Relaxed structures: GaSb

In GaSb, every Ga atom was replaced by Al or In. Each began in the structure of GaSb, and the atoms and the lattice relaxed within its symmetry.

AlSb (F-43m), held on the lattice of GaSb, relaxed in r2SCAN+D3(BJ) (VASP):
{"group": "F-43m", "cell": {"a": 6.102}, "sites": [["Al", "4a", 0, 0, 0], ["Sb", "4c", 0.25, 0.25, 0.25]]}

AlSb (F-43m), held on the lattice of GaSb, relaxed in PBEsol (SIESTA):
{"group": "F-43m", "cell": {"a": 6.154}, "sites": [["Al", "4a", 0, 0, 0], ["Sb", "4c", 0.25, 0.25, 0.25]]}
